Relaxed structures: In5AlAs3Sb3

Films of In5AlAs3Sb3 were cut with (010) or (110) faces. Each has the bulk's composition, and bare surfaces. Indices refer to the conventional cell of the ordered crystal (Amm2). The in-plane lattice was held at the bulk's, and all atoms relaxed.

The (010) surface of In5AlAs3Sb3 (Amm2), 8.6 Å film, relaxed in PBEsol:
36
Lattice="5.8987 0 0 0 17.3732 0 0 0 18.723" pbc="T T F"
Sb 3.05 5.656 6.27
In 0.097 5.776 6.341
In 0.097 11.597 6.341
Sb 3.05 11.717 6.27
As 0.014 0 6.621
In 2.964 0 6.605
In 5.89 2.77 6.585
As 2.96 2.988 6.582
Sb 5.672 8.687 6.586
As 2.96 14.385 6.582
In 5.89 14.603 6.585
Al 2.773 8.687 6.652
As 2.97 0 9.361
In 5.897 0 9.361
In 2.955 2.749 9.361
As 0.021 2.989 9.361
Sb 0.177 5.656 9.361
In 3.145 5.85 9.361
Sb 2.55 8.687 9.361
Al 5.434 8.687 9.361
In 3.145 11.523 9.361
Sb 0.177 11.717 9.361
As 0.021 14.384 9.361
In 2.955 14.624 9.361
As 0.014 0 12.102
In 2.964 0 12.118
In 5.89 2.77 12.138
As 2.96 2.988 12.141
Al 2.773 8.687 12.071
Sb 5.672 8.687 12.137
As 2.96 14.385 12.141
In 5.89 14.603 12.138
In 0.097 5.776 12.382
In 0.097 11.597 12.382
Sb 3.05 5.656 12.453
Sb 3.05 11.717 12.453

The (110) surface of In5AlAs3Sb3 (Amm2), 8.2 Å film, relaxed in PBEsol:
36
Lattice="5.8987 0 0 0 18.2918 0 0 0 20.3955" pbc="T T F"
Sb 0.019 4.729 6.763
As 2.934 14.245 6.78
In 5.852 14.577 7.022
In 2.999 11.37 7.226
In 2.968 5.152 7.347
Al 0.009 7.44 7.476
In 2.944 16.971 7.512
Sb 2.958 8.165 7.551
As 0.025 17.386 7.611
Sb 0.044 11.239 7.948
In 0.009 1.827 8.104
As 2.974 2.009 8.505
In 2.773 13.908 9.475
As 5.879 13.415 9.554
In 0.047 4.569 9.696
Sb 2.992 4.171 10.173
Sb 0.012 7.357 10.198
Al 2.967 7.357 10.198
Sb 2.992 10.543 10.222
As 2.971 16.503 10.198
In 5.781 16.503 10.198
In 0.047 10.145 10.7
As 5.879 1.298 10.842
In 2.773 0.805 10.921
As 2.974 12.704 11.891
In 0.009 12.886 12.292
Sb 0.044 3.475 12.448
Sb 2.958 6.549 12.844
As 0.025 15.62 12.784
Al 0.009 7.273 12.92
In 2.944 16.035 12.883
In 2.968 9.562 13.048
In 2.999 3.343 13.169
In 5.852 0.137 13.374
As 2.934 0.469 13.615
Sb 0.019 9.985 13.632
